Relaxed structures: SnHgS2

Sheets with different numbers of (0001) layers were taken from layered SnHgS2, stacked as in the bulk. Indices refer to the conventional cell of the ordered crystal (R3m). Each sheet stands free in vacuum, and its atoms and in-plane lattice relaxed.

SnHgS2 (R3m), relaxed in LDA (GPAW):
{"group": "R3m", "cell": {"a": 3.915, "c": 22.098}, "sites": [["Hg", "3a", 0, 0, 0.8923], ["S", "3a", 0, 0, 0.6132], ["S", "3a", 0, 0, 0.7806], ["Sn", "3a", 0, 0, 0.0479]]}

A sheet of SnHgS2 (R3m), 1 layer, unstable to distortion according to a learned potential, relaxed in rev-vdW-DF2 (VASP):
4
Lattice="4.109 0 0 -2.0545 3.5585 0 0 0 18.2111" pbc="T T F"
Sn 0 0 6.5
S 2.055 1.186 7.789
Hg 2.055 1.186 10.917
S 0 2.372 11.472

A sheet of SnHgS2 (R3m), 1 layer, unstable to distortion according to a learned potential, relaxed in LDA (GPAW):
4
Lattice="4.013 0 0 -2.0065 3.4753 0 0 0 18.2111" pbc="T T F"
Sn 0 0 6.598
S 2.006 1.158 7.887
Hg 2.006 1.158 10.811
S 0 2.317 11.381

A sheet of SnHgS2 (R3m), 3 layers, relaxed in rev-vdW-DF2 (VASP):
12
Lattice="4.0289 0 0 -2.0144 3.4891 0 0 0 33.2818" pbc="T T F"
Sn 0 0 6.364
S 2.014 1.163 7.733
Hg 2.014 1.163 10.442
S 0 2.326 11.463
Sn 2.014 1.163 14.063
S 0 2.326 15.463
Hg 0 2.326 18.132
S 0 0 19.158
Sn 0 2.326 21.767
S 0 0 23.163
Hg 0 0 25.929
S 2.014 1.163 26.781

A sheet of SnHgS2 (R3m), 3 layers, relaxed in LDA (GPAW):
12
Lattice="3.911 0 0 -1.9555 3.387 0 0 0 33.2818" pbc="T T F"
Sn 0 0 6.645
S 1.955 1.129 8.04
Hg 1.955 1.129 10.602
S 0 2.258 11.711
Sn 1.955 1.129 14.088
S 0 2.258 15.517
Hg 0 2.258 18.045
S 0 0 19.166
Sn 0 2.258 21.559
S 0 0 22.973
Hg 0 0 25.618
S 1.955 1.129 26.496
